Relaxed structures: Ca2IrPt3Al4

One point defect at a time was put into Ca2IrPt3Al4: Al vacancy (site 1 of 3); Al interstitial; Ne interstitial. The perfect cell has 30 atoms. Its lattice was held, and the atoms relaxed.

Ca2IrPt3Al4 (P-4m2), relaxed in r2SCAN:
{"group": "P-4m2", "cell": {"a": 4.233, "c": 10.277}, "sites": [["Al", "1c", 0.5, 0.5, 0.5], ["Al", "1d", 0, 0, 0.5], ["Al", "2g", 0, 0.5, 0.1244], ["Ca", "2g", 0, 0.5, 0.7587], ["Ir", "1a", 0, 0, 0], ["Pt", "1b", 0.5, 0.5, 0], ["Pt", "2g", 0, 0.5, 0.3665]]}

Ca2IrPt3Al4 (P-4m2), relaxed in PBEsol:
{"group": "P-4m2", "cell": {"a": 4.201, "c": 10.308}, "sites": [["Al", "1c", 0.5, 0.5, 0.5], ["Al", "1d", 0, 0, 0.5], ["Al", "2g", 0, 0.5, 0.1258], ["Ca", "2g", 0, 0.5, 0.7589], ["Ir", "1a", 0, 0, 0], ["Pt", "1b", 0.5, 0.5, 0], ["Pt", "2g", 0, 0.5, 0.366]]}

A neutral Al vacancy (site 1 of 3) in Ca2IrPt3Al4 (P-4m2), 30-atom cell, relaxed in r2SCAN:
{"group": "C222", "cell": {"a": 5.986, "b": 17.959, "c": 10.277}, "sites": [["Al", "2d", 0, 0, 0.5], ["Al", "4h", 0, 0.1653, 0.5], ["Al", "4h", 0, 0.3351, 0.5], ["Al", "4k", 0.25, 0.25, 0.1249], ["Al", "8l", 0.2496, 0.417, 0.8744], ["Ca", "4k", 0.25, 0.25, 0.7579], ["Ca", "8l", 0.2485, 0.4176, 0.2464], ["Ir", "2a", 0, 0, 0], ["Ir", "4g", 0, 0.3334, 0], ["Pt", "2b", 0, 0.5, 0], ["Pt", "4g", 0, 0.1663, 0], ["Pt", "4k", 0.25, 0.25, 0.3682], ["Pt", "8l", 0.2485, 0.0832, 0.6321]]}

A neutral Al vacancy (site 1 of 3) in Ca2IrPt3Al4 (P-4m2), 30-atom cell, relaxed in PBEsol:
{"group": "C222", "cell": {"a": 5.941, "b": 17.824, "c": 10.308}, "sites": [["Al", "2d", 0, 0, 0.5], ["Al", "4h", 0, 0.1649, 0.5], ["Al", "4h", 0, 0.3353, 0.5], ["Al", "4k", 0.25, 0.25, 0.1264], ["Al", "8l", 0.2495, 0.4169, 0.8728], ["Ca", "4k", 0.25, 0.25, 0.7574], ["Ca", "8l", 0.2496, 0.4175, 0.2459], ["Ir", "2a", 0, 0, 0], ["Ir", "4g", 0, 0.3334, 0], ["Pt", "2b", 0, 0.5, 0], ["Pt", "4g", 0, 0.1663, 0], ["Pt", "4k", 0.25, 0.25, 0.368], ["Pt", "8l", 0.249, 0.4178, 0.6323]]}

A neutral Al interstitial in Ca2IrPt3Al4 (P-4m2), 30-atom cell, relaxed in r2SCAN:
31
Lattice="4.2331 4.2331 0 -4.2331 8.4662 0 0 0 10.2773" pbc="T T T"
Ir 0 0 0.02
Pt 2.117 2.117 0.091
Al -2.117 4.233 1.233
Al 2.043 4.266 1.241
Al -2.043 8.433 1.241
Ca -0.544 2.112 2.52
Ca 0 6.35 2.499
Ca 0.544 10.587 2.52
Al 2.117 2.117 2.632
Pt -2.117 4.233 3.776
Pt 2.074 4.214 3.796
Pt -2.074 8.485 3.796
Al 0 0 5.135
Al -0.018 4.246 5.17
Al 2.062 6.338 5.192
Al -2.062 6.361 5.192
Al 0.018 8.453 5.17
Al 2.117 2.117 5.293
Pt -0.044 2.124 6.524
Pt 0.044 10.576 6.524
Pt 0 6.35 6.563
Ca -2.117 4.233 7.783
Ca 2.132 4.219 7.807
Ca -2.132 8.48 7.807
Al 0.046 2.091 8.993
Al 0 6.35 8.992
Al -0.046 10.608 8.993
Ir -0.031 4.234 10.224
Pt -2.121 6.347 10.234
Pt 2.121 6.352 10.234
Ir 0.031 8.465 10.224

A neutral Al interstitial in Ca2IrPt3Al4 (P-4m2), 30-atom cell, relaxed in PBEsol:
31
Lattice="4.2012 4.2012 0 -4.2012 8.4024 0 0 0 10.3077" pbc="T T T"
Ir 0 0 0.033
Pt 2.101 2.101 0.097
Al -2.101 4.201 1.251
Al 2.02 4.246 1.256
Al -2.02 8.358 1.256
Ca -0.54 2.094 2.52
Ca 0 6.302 2.508
Ca 0.54 10.509 2.52
Al 2.101 2.101 2.639
Pt -2.101 4.201 3.775
Pt 2.052 4.194 3.803
Pt -2.052 8.41 3.803
Al 0 0 5.144
Al -0.022 4.206 5.188
Al -2.053 6.307 5.207
Al 2.053 6.297 5.207
Al 0.022 8.398 5.188
Al 2.101 2.101 5.311
Pt -0.042 2.102 6.554
Pt 0 6.302 6.58
Pt 0.042 10.502 6.554
Ca -2.101 4.201 7.811
Ca 2.111 4.19 7.832
Ca -2.111 8.413 7.832
Al 0.049 2.07 9.012
Al 0 6.302 9.001
Al -0.049 10.533 9.012
Ir -0.032 4.202 10.25
Pt -2.105 6.295 10.26
Pt 2.105 6.309 10.26
Ir 0.032 8.402 10.25

A neutral Ne interstitial in Ca2IrPt3Al4 (P-4m2), 30-atom cell, relaxed in r2SCAN:
31
Lattice="4.2331 4.2331 0 -4.2331 8.4662 0 0 0 10.2773" pbc="T T T"
Ir 0 0 0.01
Al 2.094 4.296 1.234
Al -2.094 8.404 1.234
Al -2.117 4.233 1.272
Ca -0.251 2.12 2.481
Ca 0 6.35 2.497
Ca 0.251 10.58 2.481
Ne 2.117 2.117 2.583
Pt -2.117 4.233 3.762
Pt 2.104 4.395 3.85
Pt -2.104 8.305 3.85
Al 0 0 5.165
Al -0.013 4.238 5.167
Al -2.092 6.279 5.212
Al 2.092 6.42 5.212
Al 0.013 8.461 5.167
Al 2.117 2.117 5.287
Pt -0.015 2.121 6.525
Pt 0.015 10.578 6.525
Pt 0 6.35 6.552
Ca -2.117 4.233 7.816
Ca 2.106 4.241 7.811
Ca -2.106 8.458 7.811
Al -0.005 2.104 8.987
Al 0 6.35 9.003
Al 0.005 10.595 8.987
Pt 2.117 2.117 10.194
Pt -2.114 6.321 10.25
Pt 2.114 6.378 10.25
Ir -0.007 4.227 10.262
Ir 0.007 8.472 10.262

A neutral Ne interstitial in Ca2IrPt3Al4 (P-4m2), 30-atom cell, relaxed in PBEsol:
31
Lattice="4.2012 4.2012 0 -4.2012 8.4024 0 0 0 10.3077" pbc="T T T"
Ir 0 0 0.016
Al -2.101 4.201 1.287
Al 2.076 4.258 1.259
Al -2.076 8.345 1.259
Ca -0.261 2.105 2.485
Ca 0 6.302 2.502
Ca 0.261 10.498 2.485
Ne 2.101 2.101 2.581
Pt -2.101 4.201 3.768
Pt 2.086 4.366 3.854
Pt -2.086 8.238 3.854
Al 0 0 5.178
Al -0.011 4.208 5.183
Al -2.08 6.228 5.234
Al 2.08 6.376 5.234
Al 0.011 8.396 5.183
Al 2.101 2.101 5.275
Pt -0.009 2.105 6.55
Pt 0 6.302 6.579
Pt 0.009 10.498 6.55
Ca -2.101 4.201 7.847
Ca 2.089 4.205 7.834
Ca -2.089 8.398 7.834
Al -0.008 2.084 9.001
Al 0 6.302 9.019
Al 0.008 10.519 9.001
Pt 2.101 2.101 10.223
Ir -0.007 4.193 10.291
Pt -2.098 6.277 10.283
Pt 2.098 6.326 10.283
Ir 0.007 8.411 10.291
